Relaxed structures: CSi2

Films of CSi2 with (010) faces were cut to different thicknesses. Each has the bulk's composition, and bare surfaces. The in-plane lattice was held at the bulk's, and all atoms relaxed.

The (010) surface of CSi2 (C2/m), 4.8 Å film, relaxed in PBE (VASP):
18
Lattice="10.17 0 0 -0.0031 4.8906 0 0 0 16.2325" pbc="T T F"
Si 5.742 1.051 6.407
Si 4.425 3.839 6.407
C 9.57 0.331 6.715
C 0.596 4.559 6.715
Si 2.402 0.177 6.839
Si 7.765 4.713 6.839
Si 9.358 1.616 8.116
C 5.649 1.949 8.116
Si 2.814 2.111 8.116
Si 7.352 2.78 8.116
C 4.518 2.942 8.116
Si 0.808 3.274 8.116
Si 2.402 0.177 9.394
Si 7.765 4.713 9.394
C 9.57 0.331 9.518
C 0.596 4.559 9.518
Si 5.742 1.051 9.825
Si 4.425 3.839 9.825

The (010) surface of CSi2 (C2/m), 6.5 Å film, relaxed in PBE (VASP):
24
Lattice="10.17 0 0 -0.0031 4.8906 0 0 0 17.8487" pbc="T T F"
Si 5.765 1.053 6.49
Si 4.402 3.837 6.49
Si 2.374 0.223 6.681
C 9.546 0.332 6.672
C 0.621 4.559 6.672
Si 7.793 4.667 6.681
Si 9.353 1.578 8.046
Si 0.814 3.313 8.046
Si 2.779 2.069 8.07
Si 7.388 2.821 8.07
C 5.679 1.976 8.221
C 4.488 2.914 8.221
C 9.574 0.469 9.628
C 0.593 4.422 9.628
Si 2.305 0.376 9.778
Si 5.901 0.867 9.802
Si 4.266 4.023 9.802
Si 7.862 4.515 9.778
C 5.707 2.114 11.176
Si 2.71 2.222 11.168
Si 7.457 2.668 11.168
C 4.46 2.777 11.176
Si 9.488 1.392 11.359
Si 0.679 3.499 11.359

The (010) surface of CSi2 (C2/m), 8.1 Å film, relaxed in PBE (VASP):
30
Lattice="10.17 0 0 -0.0031 4.8906 0 0 0 19.465" pbc="T T F"
Si 5.768 1.042 6.46
Si 4.399 3.849 6.46
Si 2.379 0.213 6.756
C 9.556 0.343 6.788
C 0.611 4.547 6.788
Si 7.788 4.678 6.756
Si 2.779 2.101 8.008
Si 7.388 2.79 8.008
Si 9.369 1.589 8.149
Si 0.798 3.302 8.149
C 5.685 1.976 8.193
C 4.482 2.915 8.193
Si 2.344 0.422 9.732
C 9.549 0.45 9.732
Si 5.882 0.871 9.732
Si 4.285 4.02 9.732
C 0.618 4.44 9.732
Si 7.823 4.468 9.732
Si 9.369 1.589 11.316
C 5.685 1.976 11.272
C 4.482 2.915 11.272
Si 0.798 3.302 11.316
Si 2.779 2.101 11.457
Si 7.388 2.79 11.457
Si 2.379 0.213 12.709
C 9.556 0.343 12.677
C 0.611 4.547 12.677
Si 7.788 4.678 12.709
Si 5.768 1.042 13.005
Si 4.399 3.849 13.005

The (010) surface of CSi2 (C2/m), 9.7 Å film, relaxed in PBE (VASP):
36
Lattice="10.17 0 0 -0.0031 4.8906 0 0 0 21.0812" pbc="T T F"
Si 5.753 1.052 6.499
Si 4.414 3.838 6.499
Si 2.362 0.206 6.624
Si 7.804 4.685 6.624
C 9.549 0.345 6.728
C 0.618 4.546 6.728
Si 2.775 2.068 7.959
Si 7.392 2.823 7.959
Si 9.361 1.574 8.106
Si 0.806 3.316 8.106
C 5.689 1.982 8.226
C 4.478 2.909 8.226
Si 2.353 0.433 9.666
C 9.535 0.455 9.72
C 0.632 4.436 9.72
Si 7.814 4.458 9.666
Si 5.889 0.885 9.779
Si 4.278 4.005 9.779
Si 9.364 1.56 11.302
Si 0.803 3.33 11.302
Si 2.731 2.012 11.416
C 5.718 1.991 11.361
C 4.449 2.9 11.361
Si 7.436 2.878 11.416
C 9.564 0.464 12.855
C 0.603 4.427 12.855
Si 5.892 0.871 12.975
Si 4.275 4.019 12.975
Si 2.308 0.377 13.122
Si 7.859 4.513 13.122
C 5.705 2.101 14.353
C 4.462 2.79 14.353
Si 2.721 2.239 14.457
Si 7.446 2.651 14.457
Si 9.5 1.393 14.582
Si 0.666 3.497 14.582
